Relaxed structures from a DFT study of interstitial Mg in Dy2O3 (Ia-3)

They can include metastable forms and reference structures, such as a clean host or a free molecule. Learned potentials proposed many of the starting structures, and made any amorphous part.

A periodic cell (Dy32MgO48, charge -2), relaxed in r2SCAN:
81
Lattice="0 0 -10.5989 0 10.5989 0 10.5989 0 0" pbc="T T T"
Dy 10.564 0.07 -10.563
Dy 7.975 2.371 -10.576
Mg 5.266 8.155 -10.409
O 6.866 3.989 -9.484
O 1.478 6.689 -9.45
O 9.075 9.258 -9.534
O 3.714 1.433 -9.395
O 1.051 3.817 -9.253
O 6.319 6.964 -9.273
O 9.501 1.526 -9.191
O 6.628 1.141 -9.109
O 3.99 4.276 -9.147
O 9.218 6.39 -9.121
O 4.297 9.134 -9.15
O 1.338 9.548 -9.119
Dy 10.595 7.968 -8.26
Dy 5.283 2.678 -8.241
Dy 8.239 0.036 -7.952
Dy 2.323 5.268 -7.995
Dy 7.645 5.338 -7.911
Dy 2.966 10.57 -7.945
Dy 0.006 2.662 -7.638
Dy 5.295 7.955 -7.451
O 1.345 1.028 -6.796
O 9.197 4.246 -6.824
O 3.926 6.316 -6.779
O 6.697 9.557 -6.767
O 4.259 1.506 -6.667
O 1.022 6.787 -6.696
O 9.554 9.13 -6.658
O 6.346 3.821 -6.647
O 1.48 3.912 -6.391
O 9.074 1.377 -6.332
O 6.801 6.683 -6.307
O 3.829 9.218 -6.315
Dy 5.312 0.05 -5.323
Dy 2.623 2.301 -5.306
Dy 7.915 2.979 -5.265
Dy 10.595 5.281 -5.337
Dy 2.608 7.588 -5.321
Dy 8.019 8.313 -5.262
Dy 5.249 5.22 -5.245
Dy 0.007 10.593 -5.236
O 3.756 3.899 -4.281
O 9.143 6.673 -4.277
O 1.502 9.206 -4.297
O 6.78 1.367 -4.21
O 9.528 3.799 -3.958
O 1.396 6.246 -3.972
O 3.891 0.974 -3.947
O 1.041 1.509 -3.897
O 4.225 6.779 -3.933
O 6.375 9.136 -3.939
O 6.652 4.278 -3.783
O 9.205 9.594 -3.769
Dy 5.109 2.585 -2.922
Dy 0.178 7.878 -2.941
Dy 8.288 5.315 -2.687
Dy 7.598 0.02 -2.606
Dy 2.37 0.173 -2.518
Dy 2.886 5.483 -2.517
Dy 5.306 7.945 -2.497
Dy 10.558 2.651 -2.306
O 1.387 4.17 -1.57
O 9.177 1.06 -1.464
O 6.705 6.426 -1.537
O 6.45 1.597 -1.379
O 4.283 4.039 -1.426
O 9.517 6.815 -1.419
O 0.914 9.323 -1.413
O 3.93 9.427 -1.437
O 9.104 3.975 -1.075
O 1.327 1.445 -0.96
O 6.628 9.192 -0.916
O 4.109 6.851 -0.748
Dy 5.063 0.363 -0.177
Dy 2.737 2.946 -0.153
Dy 2.367 8.2 -0.194
Dy 0.143 5.369 -0.116
Dy 5.41 5.205 -0.046
Dy 8.098 7.627 -0.037

A periodic cell (Dy32MgO48, charge -2), relaxed in r2SCAN:
81
Lattice="0 0 -10.5989 0 10.5989 0 10.5989 0 0" pbc="T T T"
Dy 5.296 5.298 -10.555
O 1.536 6.638 -9.573
O 9.118 9.176 -9.57
O 3.776 1.381 -9.526
O 6.781 3.902 -9.532
O 9.532 1.47 -9.245
O 1.066 3.767 -9.215
O 6.295 6.809 -9.218
O 4.227 9.12 -9.215
O 1.372 9.53 -9.151
O 6.642 1.028 -9.11
O 3.923 4.211 -9.071
O 9.249 6.33 -9.146
Dy 0.009 7.935 -8.307
Dy 5.306 2.65 -8.245
Dy 8.32 10.542 -8.121
Dy 2.95 0.008 -8
Dy 2.348 5.31 -7.955
Dy 7.605 5.34 -8.018
Dy 10.585 2.667 -7.65
Dy 5.309 7.973 -7.627
O 1.382 1.115 -6.859
O 9.235 4.266 -6.833
O 3.948 6.411 -6.802
O 9.66 9.228 -6.798
O 6.351 3.875 -6.677
O 1.06 6.787 -6.697
O 4.211 1.511 -6.65
O 6.746 9.714 -6.599
O 6.79 6.709 -6.487
O 1.507 3.941 -6.381
O 3.743 9.242 -6.363
O 9.025 1.351 -6.339
Dy 0.182 10.541 -5.409
Mg 7.921 0.124 -5.333
Dy 2.651 2.398 -5.295
Dy 7.937 3.115 -5.326
Dy 0.051 5.312 -5.292
Dy 2.61 7.583 -5.28
Dy 5.373 5.406 -5.184
Dy 5.076 10.583 -5.223
Dy 7.695 7.966 -5.005
O 6.793 1.367 -4.426
O 9.263 6.702 -4.327
O 1.495 9.232 -4.252
O 3.819 3.948 -4.206
O 9.098 9.81 -4.098
O 1.049 1.518 -3.978
O 9.559 3.841 -3.959
O 4.13 6.821 -3.905
O 3.879 1.105 -3.773
O 6.686 4.119 -3.776
O 1.375 6.305 -3.807
O 6.256 9.289 -3.843
Dy 5.321 2.626 -2.964
Dy 10.461 8.051 -2.938
Dy 8.228 5.397 -2.737
Dy 2.963 5.299 -2.635
Dy 2.309 10.598 -2.633
Dy 5.427 7.798 -2.356
Dy 7.674 10.391 -2.395
Dy 10.563 2.668 -2.341
O 9.217 1.109 -1.503
O 1.382 4.198 -1.495
O 3.907 9.571 -1.524
O 6.354 1.446 -1.374
O 9.712 6.628 -1.435
O 1.119 9.072 -1.405
O 4.263 3.759 -1.348
O 6.716 6.202 -1.345
O 1.477 1.354 -1.072
O 9.096 3.901 -1.03
O 3.833 6.636 -1.044
O 6.623 9.151 -0.859
Dy 8.066 7.614 -0.164
Dy 10.548 10.504 -0.12
Dy 7.932 2.331 -0.023
Dy 2.642 2.961 -0.003
Dy 10.596 5.247 -0.019
Dy 2.685 8.264 -0.04
Dy 5.229 10.595 -0.029

A periodic cell (Dy32MgO48, charge +2), relaxed in r2SCAN:
81
Lattice="0 0 -10.5989 0 10.5989 0 10.5989 0 0" pbc="T T T"
Dy 0.023 0.027 -10.58
Dy 5.295 0 -10.585
Dy 7.939 2.298 -10.592
Dy 2.676 2.974 -10.593
Dy 10.59 5.246 -10.581
Dy 5.321 5.273 -10.585
Dy 7.919 7.582 -10.579
Dy 2.695 8.29 -10.578
O 1.489 6.659 -9.566
O 9.124 9.213 -9.566
O 3.799 1.36 -9.528
O 6.814 3.913 -9.527
O 9.559 1.485 -9.232
O 1.056 3.786 -9.232
O 6.353 6.772 -9.204
O 4.262 9.1 -9.204
O 6.683 1.023 -9.092
O 3.933 4.249 -9.092
O 9.225 6.319 -9.116
O 1.387 9.553 -9.116
Dy 0.007 7.936 -8.422
Dy 5.308 2.635 -8.284
Dy 2.329 5.288 -7.972
Dy 8.284 10.585 -7.972
Dy 7.632 5.285 -7.924
Dy 2.983 10.586 -7.924
Dy 0.006 2.638 -7.642
Dy 5.307 7.935 -7.62
O 1.344 1.041 -6.763
O 9.268 4.231 -6.761
O 3.926 6.334 -6.784
O 6.689 9.537 -6.784
O 4.258 1.488 -6.662
O 6.356 3.784 -6.662
O 1.019 6.828 -6.634
O 9.595 9.042 -6.629
O 9.059 1.369 -6.377
O 1.554 3.903 -6.377
O 6.777 6.654 -6.312
O 3.84 9.219 -6.312
Mg 0.01 7.932 -5.447
Dy 5.306 0.029 -5.29
Dy 2.688 2.296 -5.298
Dy 7.925 2.974 -5.298
Dy 5.311 5.245 -5.29
Dy 2.833 7.574 -5.263
Dy 7.783 8.3 -5.261
Dy 10.525 0.19 -5.233
Dy 0.089 5.079 -5.23
O 9.292 6.75 -4.433
O 1.319 9.122 -4.433
O 6.815 1.358 -4.231
O 3.798 3.916 -4.234
O 1.061 1.51 -3.902
O 9.551 3.762 -3.902
O 4.32 6.759 -3.892
O 6.293 9.113 -3.892
O 3.928 1.029 -3.793
O 6.687 4.245 -3.794
O 1.384 6.394 -3.785
O 9.225 9.483 -3.775
Dy 5.306 2.638 -2.967
Dy 0.004 7.94 -2.769
Dy 2.316 -0.001 -2.644
Dy 3.003 5.287 -2.613
Dy 8.298 5.276 -2.645
Dy 7.607 10.585 -2.613
Dy 0.007 2.635 -2.265
Dy 5.308 7.936 -2.26
O 9.243 1.024 -1.488
O 1.37 4.247 -1.49
O 6.696 6.321 -1.492
O 3.919 9.552 -1.492
O 6.348 1.482 -1.358
O 4.265 3.794 -1.359
O 9.524 6.751 -1.354
O 1.09 9.122 -1.354
O 1.533 1.353 -1.063
O 9.08 3.92 -1.065
O 3.821 6.661 -1.018
O 6.794 9.212 -1.018

A periodic cell (Dy32MgO48, charge -2), relaxed in r2SCAN:
81
Lattice="0 0 -10.5989 0 10.5989 0 10.5989 0 0" pbc="T T T"
Dy 7.934 2.322 -10.591
Dy 5.253 10.587 -10.589
Dy 5.318 5.286 -10.539
O 1.531 6.644 -9.561
O 3.771 1.36 -9.5
O 6.793 3.902 -9.49
O 9.074 9.197 -9.408
O 9.503 1.464 -9.24
O 1.08 3.773 -9.235
O 6.332 6.787 -9.192
O 4.23 9.099 -9.193
O 1.377 9.529 -9.166
O 6.646 1.02 -9.05
O 3.914 4.216 -9.061
O 9.258 6.322 -9.131
Dy 0.025 7.944 -8.405
Dy 5.302 2.642 -8.252
Dy 2.349 5.296 -7.96
Dy 7.642 5.317 -7.959
Dy 2.946 10.574 -7.94
Dy 8.26 10.562 -7.917
Dy 10.595 2.628 -7.691
Dy 5.324 7.949 -7.622
O 1.351 1.067 -6.801
O 9.276 4.229 -6.813
O 3.948 6.348 -6.763
O 4.226 1.507 -6.671
O 9.714 9.075 -6.65
O 6.672 9.528 -6.737
O 6.372 3.804 -6.646
O 1.043 6.856 -6.648
O 9.073 1.4 -6.394
O 1.559 3.897 -6.412
O 6.804 6.663 -6.398
O 3.811 9.24 -6.32
Mg 0.039 7.951 -5.415
Dy 5.327 0.053 -5.287
Dy 10.523 0.202 -5.275
Dy 2.701 2.331 -5.299
Dy 7.933 2.972 -5.289
Dy 0.112 5.095 -5.235
Dy 5.421 5.331 -5.199
Dy 2.825 7.558 -5.235
Dy 7.7 8.212 -5.088
O 9.401 6.781 -4.502
O 1.298 9.13 -4.409
O 6.821 1.377 -4.262
O 3.854 3.909 -4.225
O 9.138 9.634 -3.977
O 1.064 1.538 -3.934
O 9.553 3.785 -3.926
O 1.51 6.209 -3.934
O 4.277 6.763 -3.868
O 3.914 1.056 -3.81
O 6.706 4.166 -3.766
O 6.158 9.258 -3.845
Dy 5.34 2.599 -2.957
Dy 8.242 5.422 -2.744
Dy 10.295 8.193 -2.657
Dy 2.328 10.571 -2.665
Dy 3.01 5.272 -2.628
Dy 7.652 10.455 -2.489
Dy 10.579 2.672 -2.276
Dy 5.464 7.817 -2.305
O 9.204 1.155 -1.512
O 1.398 4.222 -1.482
O 3.919 9.586 -1.503
O 9.628 6.621 -1.392
O 1.186 9.091 -1.403
O 6.342 1.452 -1.327
O 4.272 3.748 -1.332
O 6.735 6.167 -1.319
O 1.503 1.333 -1.104
O 9.104 3.91 -1.003
O 3.848 6.633 -1.022
O 6.642 9.167 -0.892
Dy 8.035 7.654 -0.089
Dy 10.48 10.506 -0.1
Dy 2.655 2.933 -0.003
Dy 10.591 5.232 -0.006
Dy 2.716 8.275 -0.033

A periodic cell (Dy64MgO96, charge +2), relaxed in r2SCAN:
161
Lattice="-10.5989 -10.5989 0 -10.5989 0 -10.5989 0 -10.5989 -10.5989" pbc="T T T"
O -12.252 -12.007 -19.996
O -14.697 -14.245 -19.789
O -17.26 -16.912 -19.707
Dy -13.565 -16.075 -18.563
Mg -13.249 -13.248 -18.548
Dy -12.932 -10.421 -18.533
Dy -16.076 -13.264 -18.232
Dy -10.577 -7.938 -18.195
O -14.489 -11.801 -17.552
O -17.273 -14.89 -17.372
O -9.238 -9.585 -17.388
O -16.957 -19.694 -17.279
O -14.841 -17.411 -17.269
O -11.8 -12.252 -17.306
O -14.246 -14.49 -17.099
O -19.709 -17.28 -16.939
O -12.073 -9.224 -16.906
Dy -13.231 -18.229 -15.876
Dy -15.882 -15.914 -15.89
Dy -18.56 -13.601 -15.876
Dy -10.591 -10.615 -15.882
Dy -7.952 -8.296 -15.9
Dy -13.264 -12.932 -15.721
O -14.414 -19.82 -14.86
O -17.373 -17.257 -14.882
O -9.108 -11.978 -14.856
O -14.409 -9.238 -14.884
O -12.101 -14.542 -14.814
O -11.633 -17.398 -14.524
O -16.912 -14.408 -14.537
O -14.891 -12.073 -14.524
O -9.583 -9.125 -14.539
O -11.64 -6.789 -14.516
O -14.519 -16.94 -14.407
O -19.816 -14.858 -14.408
O -9.225 -14.864 -14.398
O -11.97 -11.657 -14.385
O -6.685 -9.542 -14.408
Dy -15.905 -18.547 -13.595
Dy -10.577 -13.266 -13.568
Dy -18.201 -15.896 -13.252
Dy -2.994 -10.581 -13.274
Dy -12.896 -5.321 -13.26
Dy -12.905 -15.916 -13.222
Dy -13.601 -10.577 -13.237
Dy -8.296 -10.592 -13.249
Dy -10.593 -18.549 -12.902
Dy -15.908 -13.245 -12.893
Dy -5.322 -13.231 -12.929
Dy -10.601 -7.946 -12.902
O -11.979 -20.155 -12.09
O -9.214 -16.955 -12.089
O -14.526 -14.848 -12.102
O -17.28 -11.639 -12.088
O -6.674 -11.633 -12.098
O -11.98 -9.54 -12.102
O -9.24 -6.315 -12.073
O -11.635 -14.412 -11.959
O -20.184 -12.089 -11.96
O -9.561 -12.083 -11.977
O -14.858 -9.109 -11.98
O -4.265 -9.099 -11.973
O -6.356 -6.789 -11.984
O -11.607 -3.825 -11.973
O -17.402 -14.517 -11.657
O -14.403 -11.967 -11.652
O -3.797 -11.955 -11.683
O -9.109 -9.214 -11.655
O -12.083 -17.276 -11.637
O -6.791 -14.519 -11.64
O -12.089 -6.66 -11.613
Dy -13.233 -2.966 -10.776
Dy -10.615 -21.181 -10.606
Dy -7.946 -18.201 -10.597
Dy -15.898 -15.889 -10.604
Dy -10.594 -15.898 -10.589
Dy -5.307 -15.882 -10.615
Dy -13.244 -13.587 -10.595
Dy -18.537 -12.896 -10.62
Dy -7.975 -12.905 -10.616
Dy -15.893 -10.603 -10.594
Dy -10.609 -10.594 -10.599
Dy -5.306 -10.592 -10.605
Dy -13.252 -8.304 -10.608
Dy -2.667 -8.268 -10.621
Dy -7.95 -7.603 -10.605
Dy -10.582 -5.307 -10.583
O -12.098 -11.966 -9.554
O -17.388 -9.217 -9.558
O -6.799 -9.225 -9.564
O -14.425 -6.674 -9.591
O -3.813 -6.659 -9.563
O -9.096 -14.526 -9.548
O -9.086 -3.928 -9.54
O -9.54 -17.402 -9.218
O -14.853 -14.399 -9.232
O -16.952 -12.094 -9.23
O -6.384 -12.101 -9.243
O -11.65 -9.096 -9.226
O -1.058 -9.086 -9.227
O -9.557 -6.79 -9.22
O -11.966 -14.853 -9.099
O -9.239 -11.635 -9.113
O -14.53 -9.546 -9.103
O -3.944 -9.514 -9.096
O -6.677 -6.337 -9.114
O -9.224 -1.008 -9.125
O -12.008 -4.098 -8.945
Dy -10.602 -13.244 -8.287
Dy -15.92 -7.96 -8.302
Dy -5.317 -7.923 -8.293
Dy -10.422 -2.634 -8.265
Dy -18.193 -10.589 -7.952
Dy -7.63 -10.576 -7.966
Dy -2.988 -5.297 -7.953
Dy -8.304 -15.908 -7.946
Dy -12.91 -10.601 -7.945
Dy -8.268 -5.322 -7.932
Dy -10.581 -7.975 -7.605
Dy -5.297 -2.654 -7.611
O -14.531 -11.644 -6.798
O -9.221 -9.561 -6.783
O -11.955 -6.384 -6.801
O -1.368 -6.352 -6.795
O -6.66 -4.263 -6.785
O -9.546 -14.403 -6.667
O -11.644 -12.098 -6.666
O -6.341 -9.108 -6.678
O -4.249 -6.802 -6.671
O -9.515 -3.797 -6.655
O -6.812 -11.97 -6.357
O -6.802 -1.372 -6.35
O -12.085 -9.239 -6.335
O -9.099 -6.674 -6.334
O -3.8 -3.932 -6.344
Dy -10.604 -15.893 -5.304
Dy -13.253 -12.91 -5.302
Dy -15.903 -10.599 -5.309
Dy -10.599 -10.608 -5.294
Dy -5.316 -10.591 -5.315
Dy -7.948 -8.295 -5.293
Dy -2.647 -7.594 -5.29
Dy -10.592 -5.306 -5.293
Dy -5.29 -5.304 -5.299
Dy -7.923 -2.994 -5.281
O -9.096 -11.98 -4.241
O -6.789 -6.684 -4.243
O -1.496 -3.931 -4.246
O -9.543 -9.109 -3.914
O -6.337 -3.815 -3.921
O -4.264 -1.486 -3.939
O -11.971 -11.649 -3.796
O -6.659 -9.583 -3.825
O -3.918 -6.358 -3.796
Dy -10.59 -13.252 -3.005
Dy -5.297 -7.952 -2.996
Dy -8.296 -10.601 -2.646
Dy -7.603 -5.306 -2.649
O -3.929 -4.242 -1.512
O -6.315 -6.774 -1.359
O -9.125 -9.239 -1.016

A periodic cell (Dy64MgO96), relaxed in r2SCAN:
161
Lattice="-10.5989 -10.5989 0 -10.5989 0 -10.5989 0 -10.5989 -10.5989" pbc="T T T"
O -12.098 -11.974 -20.152
O -14.848 -14.401 -19.811
O -17.266 -16.93 -19.698
Dy -12.919 -10.596 -18.573
Dy -13.577 -15.898 -18.529
Dy -15.922 -13.249 -18.213
Dy -10.608 -7.91 -18.237
O -17.273 -14.849 -17.392
O -14.524 -11.642 -17.385
O -9.25 -9.507 -17.398
O -16.947 -19.694 -17.254
O -14.852 -17.387 -17.262
O -11.583 -12.162 -17.249
O -12.14 -9.196 -17.007
O -19.7 -17.258 -16.944
O -14.426 -14.524 -16.928
Mg -10.585 -13.25 -15.987
Dy -13.261 -18.216 -15.91
Dy -15.91 -15.896 -15.887
Dy -18.547 -13.581 -15.892
Dy -13.429 -12.863 -15.856
Dy -10.669 -10.379 -15.874
Dy -7.932 -8.264 -15.903
O -11.903 -14.391 -15.012
O -9.306 -12.06 -15.025
O -14.387 -9.229 -14.855
O -14.396 -19.821 -14.847
O -17.391 -17.267 -14.847
O -12.035 -11.568 -14.576
O -11.661 -17.407 -14.513
O -9.134 -14.925 -14.511
O -16.952 -14.406 -14.518
O -14.932 -12.07 -14.477
O -9.531 -9.084 -14.522
O -11.636 -6.803 -14.535
O -14.519 -16.94 -14.41
O -19.825 -14.852 -14.395
O -6.671 -9.551 -14.404
Dy -15.896 -18.542 -13.584
Dy -12.893 -15.902 -13.252
Dy -10.869 -13.021 -13.258
Dy -8.282 -10.601 -13.26
Dy -18.206 -15.895 -13.241
Dy -2.99 -10.602 -13.247
Dy -12.901 -5.297 -13.25
Dy -13.543 -10.711 -13.105
Dy -10.595 -18.563 -12.89
Dy -15.926 -13.248 -12.862
Dy -5.271 -13.249 -12.884
Dy -10.598 -7.925 -12.895
O -11.973 -20.158 -12.095
O -9.22 -16.963 -12.095
O -14.511 -14.869 -12.111
O -17.328 -11.631 -12.077
O -6.645 -11.631 -12.116
O -11.989 -9.443 -12.111
O -9.221 -6.337 -12.087
O -11.599 -14.572 -11.985
O -20.172 -12.092 -11.966
O -9.426 -12.084 -11.99
O -4.258 -9.104 -11.971
O -6.344 -6.797 -11.968
O -11.637 -3.798 -11.969
O -14.861 -9.122 -11.941
O -12.119 -17.296 -11.665
O -9.092 -9.249 -11.692
O -17.406 -14.527 -11.628
O -6.774 -14.529 -11.641
O -3.79 -11.97 -11.631
O -12.098 -6.642 -11.636
O -14.586 -11.994 -11.528
Dy -13.179 -13.501 -10.689
Dy -10.706 -10.673 -10.666
Dy -10.598 -21.181 -10.61
Dy -7.937 -18.206 -10.596
Dy -15.873 -15.881 -10.596
Dy -10.603 -15.934 -10.574
Dy -18.546 -12.891 -10.599
Dy -7.931 -12.919 -10.588
Dy -15.95 -10.573 -10.573
Dy -5.306 -10.596 -10.607
Dy -13.264 -8.273 -10.592
Dy -2.662 -8.293 -10.606
Dy -7.951 -7.631 -10.614
Dy -15.893 -5.305 -10.59
Dy -10.6 -5.312 -10.612
Dy -13.257 -3.006 -10.605
O -9.1 -14.54 -9.559
O -6.791 -9.23 -9.557
O -3.806 -6.678 -9.555
O -17.442 -9.21 -9.499
O -14.398 -6.656 -9.53
O -9.105 -3.925 -9.547
O -12.122 -11.98 -9.436
O -9.531 -17.41 -9.224
O -14.866 -14.394 -9.233
O -16.985 -12.082 -9.193
O -6.336 -12.093 -9.231
O -11.678 -9.115 -9.242
O -1.053 -9.1 -9.239
O -9.549 -6.797 -9.241
O -11.959 -14.851 -9.119
O -9.237 -11.666 -9.125
O -3.924 -9.569 -9.099
O -14.554 -9.537 -9.082
O -6.678 -6.344 -9.101
O -11.977 -4.267 -9.123
O -9.236 -1.027 -9.116
Dy -10.601 -2.651 -8.41
Dy -10.604 -13.245 -8.277
Dy -15.906 -7.941 -8.277
Dy -5.301 -7.949 -8.296
Dy -7.629 -10.607 -7.965
Dy -8.276 -5.307 -7.976
Dy -2.985 -5.272 -7.98
Dy -8.287 -15.886 -7.949
Dy -18.229 -10.598 -7.918
Dy -12.926 -10.593 -7.932
Dy -10.599 -7.992 -7.654
Dy -5.278 -2.645 -7.629
O -14.53 -11.649 -6.783
O -9.23 -9.566 -6.796
O -11.943 -6.371 -6.794
O -1.37 -6.324 -6.804
O -6.676 -4.256 -6.782
O -9.545 -14.398 -6.661
O -6.346 -9.102 -6.68
O -4.251 -6.798 -6.682
O -11.64 -12.1 -6.633
O -9.603 -3.746 -6.638
O -9.057 -6.7 -6.395
O -6.797 -11.963 -6.35
O -12.087 -9.224 -6.336
O -3.8 -3.93 -6.349
O -6.776 -1.365 -6.307
Dy -10.599 -15.891 -5.302
Dy -13.25 -12.911 -5.292
Dy -15.883 -10.591 -5.296
Dy -10.605 -10.599 -5.297
Dy -5.305 -10.558 -5.277
Dy -7.928 -8.307 -5.302
Dy -2.668 -7.602 -5.296
Dy -5.265 -5.334 -5.301
Dy -10.499 -5.499 -5.235
Dy -7.784 -3.038 -5.247
O -6.777 -6.688 -4.254
O -9.103 -11.965 -4.248
O -1.497 -3.928 -4.249
O -9.558 -9.079 -3.933
O -6.256 -3.831 -3.902
O -4.253 -1.49 -3.917
O -11.973 -11.642 -3.791
O -6.677 -9.552 -3.797
O -3.917 -6.35 -3.798
Dy -10.601 -13.247 -2.99
Dy -5.269 -7.979 -2.975
Dy -8.302 -10.597 -2.649
Dy -7.601 -5.312 -2.644
O -3.91 -4.261 -1.482
O -6.323 -6.808 -1.361
O -9.107 -9.226 -1.042

A periodic cell (Dy64MgO96, charge -1, atomic moments summing to 0.7 μB), relaxed in r2SCAN:
161
Lattice="-10.5989 -10.5989 0 -10.5989 0 -10.5989 0 -10.5989 -10.5989" pbc="T T T"
O -12.133 -12.004 -20.061
Mg -19.901 -19.912 -19.963
O -17.248 -16.928 -19.771
O -14.804 -14.359 -19.827
Dy -13.558 -15.873 -18.565
Dy -12.886 -10.592 -18.534
Dy -15.882 -13.247 -18.22
Dy -10.716 -7.813 -18.097
O -9.228 -9.422 -17.646
O -17.27 -14.873 -17.415
O -14.516 -11.646 -17.413
O -14.876 -17.406 -17.277
O -11.679 -12.091 -17.266
O -16.93 -19.751 -17.24
O -19.733 -17.233 -16.926
O -14.398 -14.529 -16.945
O -12.085 -9.197 -16.933
Dy -10.514 -10.659 -15.99
Dy -13.246 -18.21 -15.893
Dy -15.889 -15.887 -15.901
Dy -18.553 -13.562 -15.886
Dy -13.24 -12.908 -15.899
Dy -7.928 -8.261 -15.923
O -17.398 -17.265 -14.867
O -14.365 -19.813 -14.816
O -12.098 -14.525 -14.838
O -9.083 -11.966 -14.802
O -14.408 -9.233 -14.848
O -9.527 -9.097 -14.601
O -11.656 -17.4 -14.507
O -16.936 -14.394 -14.535
O -14.833 -12.095 -14.529
O -11.638 -6.786 -14.525
O -14.525 -16.929 -14.401
O -19.822 -14.825 -14.39
O -9.235 -14.831 -14.423
O -11.936 -11.628 -14.437
O -6.655 -9.533 -14.398
Dy -15.876 -18.547 -13.579
Dy -10.59 -13.235 -13.588
Dy -18.207 -15.878 -13.25
Dy -13.568 -10.594 -13.253
Dy -8.281 -10.583 -13.254
Dy -12.897 -15.893 -13.243
Dy -2.967 -10.665 -13.208
Dy -12.904 -5.307 -13.242
Dy -10.593 -18.529 -12.885
Dy -15.885 -13.24 -12.909
Dy -5.307 -13.224 -12.912
Dy -10.588 -7.95 -12.928
O -12.034 -20.05 -12.162
O -9.174 -16.921 -12.116
O -14.51 -14.84 -12.095
O -17.255 -11.678 -12.101
O -6.688 -11.612 -12.086
O -11.945 -9.556 -12.103
O -9.212 -6.352 -12.104
O -11.614 -14.413 -11.953
O -20.052 -12.133 -12.041
O -9.559 -12.086 -11.957
O -14.795 -9.091 -11.979
O -6.332 -6.781 -11.979
O -11.587 -3.896 -11.992
O -4.249 -9.086 -11.943
O -9.097 -9.216 -11.658
O -12.074 -17.248 -11.619
O -17.382 -14.523 -11.64
O -6.787 -14.475 -11.649
O -3.892 -11.97 -11.599
O -14.425 -11.939 -11.631
O -12.076 -6.69 -11.642
Dy -16.001 -10.505 -10.654
Dy -13.177 -2.961 -10.662
Dy -15.894 -15.89 -10.606
Dy -10.569 -15.923 -10.597
Dy -5.241 -15.816 -10.598
Dy -13.243 -13.573 -10.604
Dy -18.53 -12.879 -10.606
Dy -7.946 -12.896 -10.601
Dy -10.591 -10.586 -10.601
Dy -5.3 -10.588 -10.591
Dy -13.252 -8.276 -10.6
Dy -2.623 -8.283 -10.594
Dy -7.939 -7.599 -10.607
Dy -10.586 -5.288 -10.588
O -12.087 -11.967 -9.565
O -3.783 -6.663 -9.56
O -9.08 -14.568 -9.548
O -6.796 -9.213 -9.549
O -14.398 -6.653 -9.545
O -9.081 -3.873 -9.541
O -17.701 -9.218 -9.427
O -0.872 -9.157 -9.251
O -9.266 -0.797 -9.279
O -9.505 -17.604 -9.248
O -14.835 -14.393 -9.238
O -16.949 -12.08 -9.191
O -6.349 -12.088 -9.226
O -11.655 -9.097 -9.233
O -9.534 -6.8 -9.229
O -11.951 -14.875 -9.107
O -9.224 -11.649 -9.1
O -14.6 -9.524 -9.107
O -3.883 -9.525 -9.099
O -6.658 -6.335 -9.115
O -11.926 -4.239 -9.095
Dy -10.589 -13.251 -8.296
Dy -15.941 -7.945 -8.268
Dy -5.292 -7.937 -8.297
Dy -10.509 -2.559 -8.245
Dy -8.265 -15.927 -7.96
Dy -12.915 -10.586 -7.968
Dy -7.601 -10.595 -7.951
Dy -8.296 -5.298 -7.948
Dy -3.01 -5.275 -7.949
Dy -7.56 -0.198 -7.759
Dy -10.598 -7.943 -7.612
Dy -5.26 -2.658 -7.592
O -14.486 -11.63 -6.798
O -9.217 -9.539 -6.81
O -11.979 -6.354 -6.79
O -6.675 -4.257 -6.814
O -9.539 -14.396 -6.678
O -11.621 -12.08 -6.707
O -6.328 -9.102 -6.698
O -4.262 -6.785 -6.675
O -1.429 -6.245 -6.723
O -9.61 -3.896 -6.687
O -6.784 -11.978 -6.363
O -12.094 -9.22 -6.363
O -9.107 -6.688 -6.347
O -3.804 -3.918 -6.348
O -6.61 -1.435 -6.208
Dy -8.008 -2.955 -5.374
Dy -10.596 -15.836 -5.253
Dy -13.227 -12.887 -5.318
Dy -15.823 -10.583 -5.255
Dy -10.573 -10.587 -5.304
Dy -5.286 -10.605 -5.323
Dy -7.937 -8.299 -5.309
Dy -2.689 -7.592 -5.255
Dy -10.6 -5.318 -5.294
Dy -5.308 -5.288 -5.288
O -9.082 -11.929 -4.257
O -6.803 -6.672 -4.273
O -1.51 -3.905 -4.244
O -6.347 -3.778 -3.95
O -11.973 -11.593 -3.908
O -6.674 -9.606 -3.902
O -9.533 -9.081 -3.884
O -4.215 -1.505 -3.913
O -3.936 -6.348 -3.801
Dy -10.65 -13.185 -2.98
Dy -5.355 -8.001 -2.968
Dy -7.574 -5.228 -2.702
Dy -8.235 -10.51 -2.578
O -6.199 -6.6 -1.455
O -3.898 -4.209 -1.519
O -9.275 -9.236 -0.834
Dy -0.3 -0.297 -0.32
Dy -7.747 -7.535 -0.22
